Computed properties of W3TiS7Se (P3m1)

W3TiS7Se was modelled from W3VS7Se (P3m1; itself made from WS2 by substitution) by replacing V by Ti.

How was it computed?
PBE+D3(BJ): plane-wave DFT (GPAW), gave the structure

Computing times, on virtual CPUs of a shared server
Method | k-points | One run
PBE+D3(BJ) (GPAW) | 12×12×2 | 1.9 min on 8 CPUs
One run is the wall time to compute the 12-atom cell from scratch, at fixed geometry with those k-points, plus any analysis of its bands, orbitals and charges, which differs between methods.

The density of states is a broadened average over interpolated bands, and can be 20% or more from the value at the Fermi level itself. The formation energy's elemental references include the S8 molecule.

Where are the atoms?
The crystal is trigonal (P3m1). Its primitive cell in POSCAR format:
W3TiS7Se
1.0
-3.2002 0 0
1.6001 -2.7714 0
0 0 24.128
S Ti Se W
7 1 1 3
Direct
0.3333 0.6667 0.3107
0.6667 0.3333 0.0613
0.3333 0.6667 0.4398
0.6667 0.3333 0.1904
0.6667 0.3333 0.5594
0.3333 0.6667 0.9424
0.6667 0.3333 0.6865
0.3333 0.6667 0.6228
0.3333 0.6667 0.807
0.3333 0.6667 0.1259
0.6667 0.3333 0.3752
0.6667 0.3333 0.8786

What does the calculation predict?
Property | PBE+D3(BJ)
Formation energy (eV/atom) | −0.984
Volume per atom (Å³) | 17.83
Density of states within 0.4 eV of E_F (states/eV per atom) | 0.16

It has no band gap in PBE+D3(BJ), and the states at the Fermi level are mainly Ti d, W d and S p.